Crystal record: Cr3In2 (R-3m)

This crystal was built from Fe3In2 (R-3m; itself made from Fe3Sn2 by substitution) by replacing Fe by Cr.

The geometry is from PBE (VASP, 500 eV cutoff) under symmetry constraints. Values from the machine-learned potential PET-OMat-S follow a separate relaxation.

Computing times, on virtual CPUs of a shared server
Method | k-points | One run
PBE (VASP) | 7×7×7 | 1.7 min on 4 CPUs
PET-OMat-S | n/a | under 1 s on 1 CPU
One run is the wall time to compute the 10-atom cell from scratch, at fixed geometry with those k-points, plus any analysis of its bands, orbitals and charges, which differs between methods.

A machine-learned potential finds that this structure, once disturbed, distorts and gains at least 6 meV per atom. The density of states is a broadened average over interpolated bands, and can be 20% or more from the value at the Fermi level itself. The properties listed below are for a state with no moment on Cr.

data_Cr3In2
_symmetry_space_group_name_H-M 'R-3m'
_symmetry_Int_Tables_number 166
_cell_length_a 5.445
_cell_length_b 5.445
_cell_length_c 19.174
_cell_angle_alpha 90
_cell_angle_beta 90
_cell_angle_gamma 120
loop_
_atom_site_label
_atom_site_fract_x
_atom_site_fract_y
_atom_site_fract_z
Cr1 0.5074 0.0148 0.128
In1 0 0 0.078
In2 0 0 0.3386

Property | PBE | PET-OMat-S
Formation energy (eV/atom) | 0.350 | 0.313
Volume per atom (Å³) | 16.41 | 16.42
Density of states at E_F (states/eV per atom) | 1.06 | n/a

It has no band gap in PBE, and the states at the Fermi level are mainly Cr d.

At 0 K, PET-OMat-S finds it unstable against strain. In PBE it is unstable against its elements.